Crystal record: Cd3Zn3Se5Te (P3m1)

The starting structure is that of CdSe (P6_3mc), with 1/6 of the Se replaced by Te and 1/2 of the Cd replaced by Zn in one ordered arrangement.

How was it computed?
We optimised the atoms and lattice with plane-wave r2SCAN in our DFT code, keeping the symmetry. We then ran G0W0@HSE06 (VASP) on the result. For comparison we relaxed it with PBEsol (our DFT code).

Computing times, on virtual CPUs of a shared AMD EPYC server
Method | k-points | One run
r2SCAN (our DFT code) | 9×9×2 | 2.4 min on 1 CPU
r2SCAN (GPAW) | 9×9×2 | not given
PBEsol (our DFT code) | 9×9×2 | 1.8 min on 1 CPU
r2SCAN+SOC (our DFT code) | 9×9×2 | 91 s on 6 CPUs
TASK (VASP) | 9×9×2 | not given
B3LYP (our DFT code) | 5×5×1 | 66 s on 2 CPUs
HSE06 (our DFT code) | 5×5×1 | 75 s on 2 CPUs
G0W0@HSE06 (VASP) | 3×3×1 | not given
evGW0@r2SCAN (VASP) | 3×3×1 | not given
One run is the wall time to compute the 12-atom cell from scratch, at fixed geometry with those k-points, plus any analysis of its bands, orbitals and charges, which differs between methods.

The G0W0@HSE06 gap is rough, as its basis and k-mesh aren't fully converged. Spin-orbit coupling is left out of the properties listed below, though the crystal holds Te.

Where are the atoms?
The crystal is trigonal (P3m1). Its primitive cell in fractional coordinates:
a, b, c = 4.213, 4.213, 20.857 Å; α, β, γ = 90°, 90°, 120°
Zn 0.6667 0.3333 0.172
Zn 0.3333 0.6667 0.3245
Zn 0.6667 0.3333 0.845
Se 0.6667 0.3333 0.29
Se 0.3333 0.6667 0.137
Se 0.6667 0.3333 0.6161
Se 0.3333 0.6667 0.4421
Se 0.6667 0.3333 0.9623
Cd 0.6667 0.3333 0.4894
Cd 0.3333 0.6667 0.6642
Cd 0.3333 0.6667 0.0099
Te 0.3333 0.6667 0.7993

What does the calculation predict?
Property | r2SCAN | G0W0@HSE06 | PBEsol
Band gap (eV) | 0.93 | 1.76 | 0.39
Formation energy (eV/atom) | −0.734 | n/a | −0.552
Volume per atom (Å³) | 26.72 | n/a | 26.11
Harmonic-mean electron mass (m_e) | 0.109 | n/a | 0.066

In r2SCAN the gap is direct; the valence edge is mainly Te p; the conduction edge is mainly Cd s, Zn s and Se s. The self-consistent evGW0@r2SCAN in the program VASP gives a band gap of 1.66 eV.

What is known of its stability?
At 0 K, the machine-learned potential PET-MAD-S 1.6 finds no imaginary vibration in a supercell of 48 atoms.